Relaxed structures from a DFT study of interstitial O in Si3N4 (P31c)

They can include metastable forms and reference structures, such as a clean host or a free molecule. Learned potentials proposed many of the starting structures, and made any amorphous part.

A periodic cell (N48OSi36, charge -2), relaxed in r2SCAN:
85
Lattice="3.8763 -6.7139 5.6197 -7.7525 0 5.6197 -3.8763 -6.7139 -5.6197" pbc="T T T"
N -3.893 -6.707 -3.972
N -2.671 -8.819 -2.594
N -6.366 -6.718 -2.558
N -2.635 -4.594 -2.607
N -9.02 -6.638 -1.405
N -1.729 -11.099 -1.283
N -5.003 -9.367 -1.284
N -1.049 -6.4 -1.277
N -5.358 -4.338 -1.342
N -1.182 -2.616 -1.273
Si -3.598 -8.359 -1.177
N -3.936 -6.671 -1.151
Si -2.619 -5.588 -1.177
Si -5.72 -6.081 -1.012
O -7.214 -5.516 -0.3
Si -1.377 -9.974 -0.009
Si -6.19 -9.34 0.027
Si -0.236 -7.259 -0.008
Si -7.903 -7.076 -0.043
Si -5.213 -3.26 -0.022
Si -2.31 -2.881 0.014
N -2.637 -8.799 0.207
N -6.074 -7.378 0.168
N -2.67 -4.57 0.222
N -1.179 -10.802 1.512
N -8.782 -6.992 1.518
N -1.024 -7.021 1.536
N -5.045 -4.095 1.523
N -1.698 -2.303 1.54
Si 0.296 -11.725 1.64
Si -10.306 -7.817 1.625
Si -2.552 -7.84 1.65
Si -3.569 -5.016 1.644
N -5.516 -9.136 1.665
Si -5.441 -7.425 1.729
N -3.852 -6.719 1.706
Si -1.655 -0.564 1.683
N -7.767 -4.477 2.533
N -0.011 -4.465 2.469
N -3.86 -11.234 2.597
Si -2.28 -10.55 2.841
Si -7.988 -6.166 2.802
Si -0.243 -6.142 2.809
Si -6.199 -3.823 2.8
Si 1.55 -3.792 2.799
Si -9.112 -3.44 2.821
Si -1.359 -3.43 2.822
Si -4.141 -12.923 2.865
Si -5.217 -10.232 2.895
N -6.554 -11.315 3.048
N -2.669 -8.853 3.033
N -6.327 -6.686 3.017
N 1.392 -6.688 3.03
N -2.638 -4.588 3.02
N -6.601 -2.146 3.004
N -1.04 -6.37 4.349
N -5.588 -4.39 4.34
Si -6.497 -12.355 4.429
N -5.032 -9.335 4.387
Si -3.562 -8.406 4.46
N -3.878 -6.695 4.475
Si -5.512 -6.118 4.452
Si 2.193 -6.121 4.465
Si -2.575 -5.523 4.485
Si -7.459 -1.691 4.453
N -7.759 -8.952 5.31
N 0.007 -8.915 5.335
N -3.953 -2.178 5.296
Si -6.188 -9.623 5.633
Si -0.238 -7.234 5.632
Si -5.237 -3.234 5.61
N -6.564 -11.312 5.822
N -2.623 -8.813 5.836
N -6.343 -6.728 5.835
N -2.701 -4.479 5.827
N -6.566 -2.126 5.849
N 1.396 -6.701 5.866
N -1.055 -6.995 7.138
N -5.588 -9.022 7.166
Si -3.565 -4.962 7.236
N -5.06 -4.071 7.15
Si -2.573 -7.817 7.265
Si -5.519 -7.28 7.266
N -3.892 -6.688 7.264
N -3.962 -6.72 10.085

A periodic cell (N48OSi36), relaxed in r2SCAN:
85
Lattice="3.8763 -6.7139 5.6197 -7.7525 0 5.6197 -3.8763 -6.7139 -5.6197" pbc="T T T"
N -3.891 -6.731 -3.983
N -2.677 -8.864 -2.598
N -6.335 -6.699 -2.602
N -2.636 -4.619 -2.614
N -1.698 -11.125 -1.282
N -5.04 -9.345 -1.282
N -8.799 -6.426 -1.29
N -1.011 -6.395 -1.274
N -5.564 -4.418 -1.287
N -1.157 -2.659 -1.274
Si -3.566 -8.43 -1.172
N -3.868 -6.726 -1.179
Si -5.502 -6.151 -1.181
Si -2.562 -5.601 -1.178
Si -1.336 -10 -0.008
Si -6.195 -9.595 -0.009
Si -0.217 -7.28 0.004
Si -7.973 -7.24 -0.003
Si -5.27 -3.294 -0.001
Si -2.32 -2.906 0.005
N -2.618 -8.834 0.204
N -6.298 -6.813 0.183
N -2.665 -4.596 0.21
O -7.75 -4.489 0.942
N -1.176 -10.817 1.531
N -5.569 -9.047 1.531
N -8.791 -7.051 1.534
N -1.028 -7.029 1.529
N -5.019 -4.096 1.536
N -1.698 -2.329 1.53
Si 0.287 -11.744 1.626
Si -10.331 -7.854 1.635
Si -2.557 -7.851 1.633
Si -5.496 -7.316 1.626
N -3.872 -6.728 1.637
Si -3.555 -5.029 1.635
Si -1.646 -0.595 1.633
N -7.759 -4.486 2.411
N -3.883 -11.2 2.498
N -0.005 -4.486 2.488
Si -4.102 -12.885 2.809
Si -2.315 -10.548 2.81
Si -5.231 -10.167 2.809
Si -7.981 -6.238 2.809
Si -0.23 -6.17 2.808
Si -6.131 -3.804 2.81
Si 1.565 -3.837 2.807
Si -1.353 -3.451 2.808
Si -9.164 -3.417 2.809
N -6.511 -11.325 3.018
N -2.677 -8.86 3.017
N -6.328 -6.695 3.005
N 1.414 -6.697 3.021
N -2.631 -4.611 3.021
N -6.56 -2.143 3.006
N -5.042 -9.331 4.332
N -1.033 -6.417 4.338
N -5.603 -4.402 4.348
Si -6.453 -12.322 4.439
Si -3.57 -8.413 4.439
N -3.887 -6.71 4.44
Si -5.515 -6.141 4.442
Si 2.234 -6.146 4.448
Si -2.562 -5.597 4.448
Si -7.446 -1.714 4.443
N -7.739 -8.96 5.304
N -0.015 -8.982 5.304
N -3.895 -2.233 5.303
Si -6.161 -9.638 5.618
Si -0.241 -7.294 5.612
Si -5.234 -3.272 5.624
N -6.628 -11.302 5.804
N -2.6 -8.769 5.803
N 1.41 -6.766 5.823
N -6.334 -6.734 5.83
N -2.687 -4.574 5.824
N -6.525 -2.128 5.831
N -5.043 -4.099 7.149
N -5.586 -9.023 7.154
Si -2.563 -7.825 7.247
N -1.028 -7.023 7.151
Si -5.513 -7.287 7.254
N -3.884 -6.712 7.257
Si -3.568 -5.011 7.254
N -3.892 -6.734 10.061

A periodic cell (N48OSi36, charge +2), relaxed in r2SCAN:
85
Lattice="3.8763 -6.7139 5.6197 -7.7525 0 5.6197 -3.8763 -6.7139 -5.6197" pbc="T T T"
N -3.883 -6.712 -3.989
N -2.696 -8.852 -2.615
N -6.327 -6.681 -2.606
N -2.64 -4.601 -2.606
N -1.7 -11.124 -1.296
N -5.042 -9.343 -1.291
N -8.772 -6.409 -1.288
N -1.034 -6.383 -1.288
N -5.564 -4.398 -1.286
N -1.169 -2.626 -1.286
Si -3.588 -8.421 -1.19
N -3.883 -6.713 -1.173
Si -5.521 -6.127 -1.174
Si -2.571 -5.579 -1.177
Si -1.439 -10.044 -0.001
Si -6.187 -9.605 -0.016
Si -7.974 -7.271 -0.013
Si -0.236 -7.154 0.007
Si -5.225 -3.276 -0.007
Si -2.311 -2.893 -0.007
N -2.631 -8.824 0.195
N -6.331 -6.74 0.209
N -2.676 -4.581 0.211
N -1.14 -10.764 1.529
N -5.555 -9.032 1.511
N -1.008 -7.057 1.537
N -8.79 -7.012 1.513
N -5.042 -4.096 1.523
N -1.692 -2.321 1.522
Si 0.313 -11.721 1.632
Si -10.307 -7.836 1.623
Si -2.557 -7.844 1.637
Si -5.509 -7.308 1.624
N -3.872 -6.717 1.636
Si -3.57 -5.001 1.637
Si -1.644 -0.595 1.636
N -3.873 -11.187 2.472
N -7.761 -4.484 2.478
N 0.001 -4.485 2.475
Si -4.097 -12.872 2.795
Si -2.311 -10.536 2.814
Si -5.234 -10.158 2.783
Si -7.978 -6.174 2.789
Si -0.221 -6.161 2.816
Si -6.19 -3.83 2.793
Si 1.572 -3.824 2.782
Si -9.105 -3.453 2.814
Si -1.35 -3.449 2.795
N -6.486 -11.353 2.999
N -2.668 -8.849 3.018
N -6.319 -6.677 3.009
N 1.421 -6.697 3.016
N -2.625 -4.613 3.015
N -6.567 -2.144 3.013
O -7.748 -8.932 3.741
N -5.021 -9.344 4.325
N -1.028 -6.415 4.337
N -5.574 -4.396 4.331
Si -6.423 -12.326 4.429
Si -3.551 -8.421 4.444
Si -5.5 -6.116 4.433
Si 2.237 -6.146 4.444
Si -2.547 -5.588 4.444
Si -7.448 -1.723 4.445
N -3.874 -6.716 4.452
N -7.745 -8.928 5.137
N -0.002 -8.955 5.292
N -3.879 -2.239 5.293
Si -6.095 -9.65 5.619
Si -0.223 -7.273 5.612
Si -5.225 -3.272 5.606
N -6.565 -11.293 5.808
N -2.631 -8.83 5.831
N -6.325 -6.75 5.816
N 1.422 -6.741 5.828
N -2.674 -4.58 5.825
N -6.509 -2.116 5.827
N -1.025 -7.022 7.144
N -5.042 -4.106 7.132
N -5.609 -9.038 7.15
Si -3.571 -5.01 7.242
Si -2.545 -7.843 7.256
Si -5.515 -7.303 7.259
N -3.881 -6.725 7.255
N -3.88 -6.722 10.068

A periodic cell (N48OSi36, charge -1, atomic moments summing to 0.8 μB), relaxed in r2SCAN:
85
Lattice="3.8763 -6.7139 5.6197 -7.7525 0 5.6197 -3.8763 -6.7139 -5.6197" pbc="T T T"
N -3.894 -6.705 -3.973
N -2.687 -8.826 -2.591
N -6.369 -6.707 -2.563
N -2.633 -4.596 -2.608
N -8.998 -6.618 -1.406
N -1.72 -11.101 -1.283
N -5.035 -9.34 -1.262
N -1.047 -6.406 -1.272
N -5.387 -4.344 -1.338
N -1.178 -2.617 -1.272
Si -3.593 -8.37 -1.166
N -3.914 -6.679 -1.165
Si -2.598 -5.584 -1.176
Si -5.627 -6.075 -1.093
O -7.292 -5.519 -0.271
Si -1.371 -9.975 -0.011
Si -6.205 -9.521 0.024
Si -0.23 -7.26 -0.003
Si -7.947 -7.117 -0.031
Si -5.21 -3.26 -0.015
Si -2.306 -2.883 0.013
N -2.636 -8.805 0.212
N -6.123 -7.103 0.227
N -2.668 -4.572 0.224
N -1.176 -10.802 1.513
N -8.787 -7.003 1.533
N -1.021 -7.022 1.536
N -5.047 -4.102 1.521
N -1.702 -2.3 1.546
Si 0.301 -11.723 1.636
N -5.535 -9.095 1.601
Si -10.315 -7.82 1.633
Si -3.566 -5.013 1.645
Si -2.544 -7.838 1.651
Si -5.439 -7.38 1.745
N -3.843 -6.718 1.708
Si -1.653 -0.562 1.672
N -7.76 -4.48 2.536
N -0.018 -4.462 2.492
N -3.87 -11.223 2.59
Si -4.147 -12.919 2.83
Si -2.284 -10.541 2.826
Si -7.987 -6.167 2.815
Si -0.237 -6.146 2.808
Si -6.192 -3.824 2.807
Si 1.55 -3.797 2.804
Si -9.107 -3.442 2.82
Si -1.365 -3.423 2.827
Si -5.228 -10.204 2.861
N -6.547 -11.309 3.037
N -2.672 -8.853 3.031
N -6.327 -6.689 3.042
N 1.395 -6.689 3.033
N -2.644 -4.583 3.03
N -6.588 -2.145 3.01
N -1.042 -6.385 4.342
N -5.565 -4.383 4.345
Si -6.5 -12.343 4.427
N -5.042 -9.33 4.363
Si -3.566 -8.414 4.458
N -3.883 -6.706 4.476
Si -5.512 -6.113 4.469
Si 2.199 -6.122 4.464
Si -2.575 -5.561 4.463
Si -7.457 -1.694 4.452
N -7.758 -8.951 5.307
N 0.008 -8.924 5.33
N -3.906 -2.183 5.322
Si -6.189 -9.618 5.626
Si -0.235 -7.244 5.622
Si -5.231 -3.23 5.616
N -6.556 -11.31 5.818
N -2.63 -8.827 5.834
N -6.341 -6.726 5.845
N -2.699 -4.536 5.833
N -6.549 -2.117 5.845
N 1.395 -6.702 5.863
N -1.06 -7.001 7.125
N -5.58 -9.029 7.159
N -5.057 -4.072 7.151
Si -2.578 -7.829 7.262
Si -5.523 -7.291 7.272
N -3.896 -6.701 7.268
Si -3.583 -4.988 7.254
N -3.951 -6.72 10.082

A periodic cell (N48OSi36, charge +1, atomic moments summing to 0.8 μB), relaxed in r2SCAN:
85
Lattice="3.8763 -6.7139 5.6197 -7.7525 0 5.6197 -3.8763 -6.7139 -5.6197" pbc="T T T"
N -3.884 -6.712 -3.992
N -2.687 -8.857 -2.614
N -6.327 -6.691 -2.607
N -2.643 -4.597 -2.61
N -1.693 -11.124 -1.302
N -5.039 -9.343 -1.289
N -8.771 -6.409 -1.286
N -1.038 -6.372 -1.285
N -5.559 -4.403 -1.286
N -1.165 -2.622 -1.285
Si -3.583 -8.413 -1.196
N -3.883 -6.716 -1.178
Si -5.515 -6.138 -1.178
Si -2.587 -5.579 -1.183
Si -1.456 -10.053 0
Si -6.185 -9.611 -0.013
Si -7.975 -7.268 -0.009
Si -0.239 -7.125 0.017
Si -5.226 -3.275 -0.007
Si -2.31 -2.891 -0.007
N -2.629 -8.823 0.193
N -6.334 -6.736 0.21
N -2.676 -4.58 0.207
N -1.132 -10.763 1.523
N -5.558 -9.033 1.516
N -1.017 -7.052 1.538
N -8.794 -7.015 1.518
N -5.041 -4.097 1.524
N -1.691 -2.319 1.522
Si 0.321 -11.736 1.625
Si -10.32 -7.837 1.621
Si -2.573 -7.839 1.637
Si -5.506 -7.301 1.624
N -3.878 -6.717 1.63
Si -3.57 -5.012 1.631
Si -1.635 -0.586 1.631
N -3.86 -11.194 2.474
N -7.76 -4.474 2.479
N -0.01 -4.49 2.482
Si -4.096 -12.881 2.796
Si -2.302 -10.535 2.816
Si -5.224 -10.171 2.778
Si -7.984 -6.164 2.788
Si -0.223 -6.168 2.824
Si -6.186 -3.823 2.796
Si 1.561 -3.83 2.777
Si -9.11 -3.448 2.816
Si -1.359 -3.447 2.797
N -6.479 -11.356 2.993
N -2.66 -8.849 3.015
N -6.336 -6.699 3.017
N 1.418 -6.702 3.018
N -2.631 -4.612 3.012
N -6.556 -2.14 3.013
O -7.738 -8.895 3.766
N -5.018 -9.352 4.322
N -1.032 -6.412 4.341
N -5.572 -4.401 4.33
Si -6.43 -12.33 4.421
Si -3.55 -8.412 4.438
N -3.88 -6.719 4.441
Si 2.249 -6.158 4.439
Si -5.498 -6.126 4.432
Si -2.562 -5.594 4.44
Si -7.441 -1.711 4.442
N -7.732 -8.908 5.164
N -0.002 -8.953 5.297
N -3.878 -2.24 5.305
Si -6.077 -9.663 5.623
Si -0.224 -7.269 5.616
Si -5.227 -3.277 5.609
N -6.556 -11.297 5.805
N -2.635 -8.835 5.825
N -6.332 -6.728 5.824
N 1.42 -6.732 5.827
N -2.673 -4.584 5.821
N -6.51 -2.123 5.825
N -5.613 -9.031 7.149
N -1.029 -7.026 7.145
N -5.036 -4.106 7.14
Si -2.558 -7.842 7.25
N -3.883 -6.728 7.247
Si -3.562 -5.027 7.242
Si -5.508 -7.289 7.256
N -3.876 -6.723 10.061

A periodic cell (N48OSi36), relaxed in r2SCAN:
85
Lattice="3.8763 -6.7139 5.6197 -7.7525 0 5.6197 -3.8763 -6.7139 -5.6197" pbc="T T T"
N -3.869 -6.72 -3.986
N -2.664 -8.857 -2.608
N -6.31 -6.614 -2.638
N -2.639 -4.597 -2.59
N -1.701 -11.12 -1.265
N -5.018 -9.361 -1.266
N -1.029 -6.417 -1.308
N -8.767 -6.199 -1.269
N -5.578 -4.396 -1.272
N -1.159 -2.628 -1.269
Si -3.55 -8.412 -1.179
N -3.874 -6.715 -1.179
Si -5.505 -6.132 -1.186
Si -2.556 -5.593 -1.173
Si -7.985 -7.27 -0.135
Si -1.35 -9.991 0.007
Si -0.229 -7.265 -0.018
Si -5.23 -3.276 0
Si -2.303 -2.897 0.008
Si -6.041 -9.719 0.065
N -2.631 -8.828 0.211
N -6.329 -6.796 0.17
N -2.66 -4.588 0.224
N -1.165 -10.799 1.542
N -8.771 -7.04 1.465
N -1.033 -7.018 1.518
N -5.043 -4.102 1.531
N -1.689 -2.315 1.543
Si 0.3 -11.724 1.649
N -5.527 -9.039 1.555
Si -10.299 -7.838 1.621
Si -2.566 -7.837 1.637
Si -5.515 -7.303 1.612
N -3.885 -6.717 1.633
Si -3.569 -5.018 1.643
Si -1.628 -0.575 1.635
N -3.886 -11.158 2.455
N -7.764 -4.489 2.482
N -0.013 -4.484 2.501
Si -4.097 -12.834 2.795
Si -2.314 -10.535 2.809
Si -5.23 -10.152 2.84
Si -7.983 -6.184 2.761
Si -0.223 -6.177 2.803
Si -6.196 -3.828 2.797
Si 1.558 -3.84 2.829
Si -1.367 -3.45 2.813
Si -9.105 -3.444 2.811
N -6.551 -11.265 3.035
N -2.666 -8.842 3.028
N -6.338 -6.708 2.999
N 1.423 -6.691 3.019
N -2.644 -4.609 3.042
N -6.592 -2.15 3.002
O -4.013 -1.736 4.208
N -1.022 -6.434 4.334
N -5.585 -4.422 4.331
N -5.035 -9.341 4.365
N -3.882 -6.723 4.45
Si -5.516 -6.163 4.427
Si 2.247 -6.143 4.447
Si -7.443 -1.701 4.436
Si -6.457 -12.255 4.454
Si -3.562 -8.423 4.453
Si -2.551 -5.624 4.453
N 0.003 -8.963 5.316
N -7.76 -8.949 5.3
N -3.823 -2.435 5.501
Si -6.193 -9.598 5.633
Si -0.219 -7.277 5.626
Si -5.304 -3.374 5.661
N -6.585 -11.272 5.849
N -2.624 -8.823 5.833
N 1.426 -6.751 5.824
N -6.333 -6.743 5.824
N -6.487 -2.127 5.811
N -2.583 -4.668 5.885
N -5.58 -9.027 7.161
N -1.023 -7.027 7.164
N -5.061 -4.156 7.169
Si -2.558 -7.841 7.26
Si -5.51 -7.297 7.255
N -3.879 -6.728 7.266
Si -3.557 -5.039 7.274
N -3.868 -6.71 10.07

A periodic cell (N48OSi36), relaxed in r2SCAN:
85
Lattice="3.8763 -6.7139 5.6197 -7.7525 0 5.6197 -3.8763 -6.7139 -5.6197" pbc="T T T"
N -3.874 -6.778 -3.991
N -2.668 -8.873 -2.586
N -6.329 -6.702 -2.596
N -2.624 -4.641 -2.618
N -1.699 -11.139 -1.316
N -5.05 -9.342 -1.288
N -8.774 -6.413 -1.299
N -1.042 -6.427 -1.282
N -5.59 -4.396 -1.252
N -1.18 -2.62 -1.287
Si -3.582 -8.426 -1.172
N -3.889 -6.724 -1.176
Si -5.52 -6.128 -1.172
Si -2.571 -5.607 -1.171
Si -1.379 -9.984 -0.084
Si -6.189 -9.601 -0.002
Si -7.979 -7.266 -0.015
Si -0.245 -7.274 0.007
Si -5.248 -3.259 0.01
Si -2.326 -2.892 -0.01
N -2.652 -8.849 0.221
N -6.342 -6.737 0.212
N -2.692 -4.576 0.199
N -1.141 -10.95 1.432
N -5.577 -9.023 1.526
N -8.794 -7.028 1.521
N -1.069 -6.994 1.52
N -5.048 -4.082 1.535
N -1.707 -2.328 1.523
Si 0.408 -11.84 1.601
Si -10.303 -7.882 1.637
Si -5.518 -7.289 1.638
N -3.896 -6.702 1.624
Si -3.581 -5.011 1.63
Si -1.645 -0.6 1.643
Si -2.584 -7.84 1.654
O -0.799 -9.696 2.225
N -3.827 -11.156 2.508
N -7.768 -4.479 2.492
N -0.019 -4.484 2.48
Si -4.079 -12.845 2.797
Si -5.193 -10.132 2.811
Si -7.99 -6.169 2.804
Si -0.246 -6.17 2.801
Si -6.199 -3.821 2.803
Si 1.553 -3.845 2.781
Si -1.369 -3.451 2.802
Si -9.118 -3.443 2.801
Si -2.265 -10.414 2.862
N -6.481 -11.31 3.008
N -2.87 -8.788 3.049
N -6.348 -6.692 3.024
N 1.399 -6.706 3.02
N -2.649 -4.603 3.018
N -6.557 -2.134 3.026
N -1.046 -6.405 4.337
N -5.592 -4.396 4.334
Si -6.424 -12.312 4.419
N -5.085 -9.325 4.362
Si 2.239 -6.157 4.434
Si -2.581 -5.586 4.448
Si -7.451 -1.709 4.449
Si -3.643 -8.38 4.502
N -3.917 -6.679 4.488
Si -5.543 -6.124 4.454
N -7.773 -8.968 5.3
N -0.018 -8.939 5.313
N -3.885 -2.24 5.296
Si -6.204 -9.617 5.629
Si -0.235 -7.251 5.619
Si -5.228 -3.281 5.604
N -6.502 -11.316 5.82
N -2.648 -8.807 5.845
N -6.358 -6.739 5.839
N 1.42 -6.726 5.837
N -2.674 -4.571 5.83
N -6.516 -2.138 5.829
N -5.569 -9.03 7.145
N -5.041 -4.1 7.138
N -1.034 -6.993 7.151
Si -2.563 -7.819 7.271
Si -5.52 -7.296 7.256
N -3.889 -6.707 7.276
Si -3.56 -5.007 7.257
N -3.877 -6.716 10.071

A periodic cell (N48OSi36, charge -1, atomic moments summing to 0.8 μB), relaxed in r2SCAN:
85
Lattice="3.8763 -6.7139 5.6197 -7.7525 0 5.6197 -3.8763 -6.7139 -5.6197" pbc="T T T"
N -3.947 -6.719 -3.999
N -2.693 -8.844 -2.642
N -6.349 -6.722 -2.603
N -2.656 -4.613 -2.612
N -1.684 -11.12 -1.304
N -5.044 -9.344 -1.307
N -8.788 -6.429 -1.325
N -1.024 -6.441 -1.289
N -5.571 -4.421 -1.299
N -1.163 -2.658 -1.311
Si -3.567 -8.425 -1.198
N -3.884 -6.728 -1.191
Si -5.519 -6.156 -1.179
Si -2.545 -5.62 -1.203
Si -1.338 -9.996 -0.023
Si -6.176 -9.599 -0.01
Si -8.001 -7.252 0.006
Si -0.21 -7.271 -0.018
Si -5.224 -3.301 -0.016
Si -2.307 -2.922 -0.036
N -2.621 -8.843 0.178
N -6.343 -6.737 0.214
N -2.664 -4.606 0.189
N -9.046 -6.748 1.336
N -1.165 -10.816 1.509
N -5.467 -9.051 1.487
N -1.017 -7.034 1.518
N -5.023 -4.106 1.514
N -1.707 -2.334 1.502
Si 0.306 -11.745 1.618
Si -2.556 -7.854 1.607
Si -10.384 -7.823 1.585
N -3.858 -6.737 1.607
Si -3.562 -5.041 1.615
Si -1.671 -0.599 1.623
Si -5.519 -7.311 1.65
O -7.745 -8.035 2.3
N -3.869 -11.213 2.477
N -7.754 -4.582 2.497
N 0.008 -4.484 2.477
Si -4.105 -12.898 2.784
Si -2.301 -10.552 2.788
Si -5.216 -10.17 2.776
Si -7.926 -6.387 2.766
Si -0.211 -6.174 2.787
Si -6.194 -3.922 2.801
Si 1.58 -3.818 2.781
Si -9.076 -3.517 2.777
Si -1.352 -3.454 2.782
N -6.502 -11.327 2.998
N -2.659 -8.863 3.003
N 1.429 -6.713 3.007
N -6.159 -6.521 3.018
N -2.621 -4.622 3.001
N -6.563 -2.198 2.992
N -5.031 -9.346 4.313
N -1.01 -6.413 4.321
Si -6.435 -12.327 4.424
Si -3.553 -8.427 4.428
Si 2.247 -6.146 4.43
Si -2.537 -5.597 4.435
N -5.531 -4.378 4.362
Si -7.445 -1.741 4.414
N -3.833 -6.723 4.474
Si -5.447 -6.098 4.479
N -7.739 -8.959 5.311
N -0.001 -8.975 5.274
N -3.877 -2.226 5.307
Si -6.174 -9.62 5.597
Si -0.225 -7.29 5.59
Si -5.22 -3.259 5.622
N -6.58 -11.298 5.794
N -2.626 -8.855 5.811
N -6.306 -6.756 5.825
N 1.409 -6.748 5.81
N -2.66 -4.58 5.816
N -6.535 -2.147 5.817
N -5.539 -9.066 7.131
N -1.029 -7.05 7.125
N -5.038 -4.124 7.131
Si -2.559 -7.879 7.245
Si -3.559 -5.028 7.238
Si -5.493 -7.33 7.25
N -3.865 -6.737 7.255
N -3.878 -6.742 10.051

A periodic cell (N48OSi36, charge -2), relaxed in r2SCAN:
85
Lattice="3.8763 -6.7139 5.6197 -7.7525 0 5.6197 -3.8763 -6.7139 -5.6197" pbc="T T T"
N -3.986 -6.753 -4.111
O -2.166 -6.169 -3.032
N -2.653 -8.84 -2.585
N -6.345 -6.703 -2.614
N -2.88 -4.175 -2.411
N -1.677 -11.105 -1.278
N -5.003 -9.364 -1.28
N -8.766 -6.426 -1.273
Si -2.526 -5.58 -1.305
N -5.618 -4.415 -1.267
Si -3.545 -8.408 -1.174
N -3.873 -6.712 -1.18
N -0.925 -6.345 -1.153
Si -5.486 -6.149 -1.203
N -1.147 -2.57 -1.227
Si -7.891 -7.37 -0.079
Si -1.336 -10.004 0.032
Si -6.162 -9.637 -0.025
Si -5.251 -3.297 0.006
Si -2.337 -2.932 -0.012
Si -0.194 -7.257 0.052
N -2.625 -8.836 0.227
N -6.277 -6.794 0.155
N -2.685 -4.614 0.206
N -1.159 -10.843 1.538
N -5.589 -9.042 1.527
N -8.482 -7.373 1.483
N -5.075 -4.124 1.539
N -1.754 -2.342 1.537
Si -2.561 -7.839 1.644
Si -5.536 -7.295 1.639
N -1.014 -7.049 1.582
N -3.887 -6.733 1.65
Si -3.573 -5.03 1.62
Si -1.676 -0.607 1.6
Si -10.222 -7.706 1.712
Si 0.398 -11.786 1.762
N -3.886 -11.189 2.493
N -7.85 -4.483 2.502
N 0.009 -4.478 2.499
Si -4.104 -12.877 2.808
Si -2.297 -10.548 2.799
Si -5.233 -10.153 2.814
Si -8.1 -6.219 2.777
Si -0.213 -6.165 2.826
Si -6.258 -3.865 2.81
Si 1.584 -3.796 2.804
Si -1.359 -3.451 2.798
Si -9.166 -3.37 2.863
N -6.503 -11.314 3.05
N -2.684 -8.858 3.029
N 1.434 -6.683 3.03
N -6.345 -6.649 3.005
N -2.637 -4.62 3.022
N -6.568 -2.153 3.035
N -5.041 -9.34 4.35
N -1.042 -6.418 4.344
Si -5.54 -6.132 4.437
Si -2.574 -5.606 4.446
N -5.617 -4.403 4.353
Si -6.419 -12.306 4.486
Si -3.573 -8.418 4.454
N -3.895 -6.717 4.456
Si 2.251 -6.129 4.462
Si -7.421 -1.687 4.494
N -3.834 -2.328 5.13
N -0.033 -8.965 5.335
N -7.736 -8.957 5.354
Si -0.25 -7.282 5.619
Si -5.23 -3.253 5.603
Si -6.166 -9.616 5.656
N -2.644 -8.829 5.842
N 1.37 -6.734 5.811
N -2.636 -4.61 5.848
N -6.501 -11.307 5.89
N -6.301 -6.74 5.855
N -6.472 -2.073 5.857
N -5.514 -8.993 7.147
N -5.011 -4.075 7.146
N -1.042 -7.027 7.159
Si -2.569 -7.85 7.279
Si -5.483 -7.278 7.267
N -3.86 -6.703 7.271
Si -3.548 -5.007 7.271
N -3.867 -6.698 10.051

A periodic cell (N48OSi36), relaxed in r2SCAN:
85
Lattice="3.8763 -6.7139 5.6197 -7.7525 0 5.6197 -3.8763 -6.7139 -5.6197" pbc="T T T"
N -3.935 -6.711 -4.006
N -2.704 -8.861 -2.634
N -6.351 -6.709 -2.601
N -2.639 -4.625 -2.612
N -1.678 -11.124 -1.304
N -5.045 -9.34 -1.299
N -8.796 -6.416 -1.334
N -1.013 -6.423 -1.271
N -5.565 -4.413 -1.305
N -1.167 -2.652 -1.315
Si -3.571 -8.426 -1.187
N -3.878 -6.726 -1.191
Si -5.507 -6.142 -1.186
Si -2.546 -5.613 -1.189
Si -7.961 -7.267 -0.096
Si -1.341 -9.996 -0.027
Si -6.179 -9.606 -0.011
Si -0.197 -7.283 -0.006
Si -5.22 -3.297 -0.019
Si -2.303 -2.914 -0.031
N -2.617 -8.838 0.183
N -6.339 -6.734 0.207
N -2.664 -4.596 0.195
N -8.921 -6.976 1.407
N -1.163 -10.814 1.506
N -5.526 -9.035 1.504
N -1.011 -7.043 1.518
N -5.026 -4.116 1.51
N -1.689 -2.327 1.505
Si 0.302 -11.732 1.626
Si -10.459 -7.888 1.584
Si -2.549 -7.85 1.614
Si -5.499 -7.3 1.639
N -3.857 -6.732 1.609
Si -3.554 -5.033 1.622
Si -1.676 -0.593 1.622
O -8.001 -7.909 2.189
N -3.873 -11.197 2.462
N -7.746 -4.565 2.495
N 0.005 -4.49 2.476
Si -4.106 -12.879 2.764
Si -2.304 -10.545 2.785
Si -5.221 -10.16 2.784
Si -7.884 -6.288 2.847
Si -0.209 -6.179 2.786
Si -6.176 -3.891 2.796
Si 1.577 -3.837 2.784
Si -9.084 -3.503 2.782
Si -1.347 -3.453 2.788
N -6.507 -11.316 3.004
N -2.662 -8.861 3.002
N 1.431 -6.711 3.009
N -6.176 -6.584 3.037
N -2.621 -4.614 3.007
N -6.554 -2.188 2.992
N -5.023 -9.349 4.321
N -1.011 -6.417 4.317
N -5.531 -4.391 4.346
Si -6.451 -12.318 4.417
Si -3.548 -8.429 4.432
Si 2.245 -6.149 4.433
Si -2.531 -5.595 4.437
Si -7.451 -1.737 4.404
N -3.826 -6.725 4.473
Si -5.435 -6.112 4.486
N -7.731 -8.972 5.297
N 0.003 -8.973 5.279
N -3.881 -2.239 5.283
Si -6.161 -9.629 5.603
Si -0.226 -7.289 5.588
Si -5.226 -3.275 5.613
N -6.536 -11.324 5.821
N -2.622 -8.855 5.814
N -6.302 -6.759 5.83
N 1.407 -6.744 5.813
N -2.659 -4.58 5.822
N -6.551 -2.169 5.806
N -5.537 -9.066 7.135
N -1.03 -7.041 7.121
N -5.035 -4.118 7.129
Si -2.556 -7.87 7.24
Si -3.558 -5.028 7.24
Si -5.49 -7.328 7.255
N -3.863 -6.735 7.261
N -3.878 -6.741 10.055
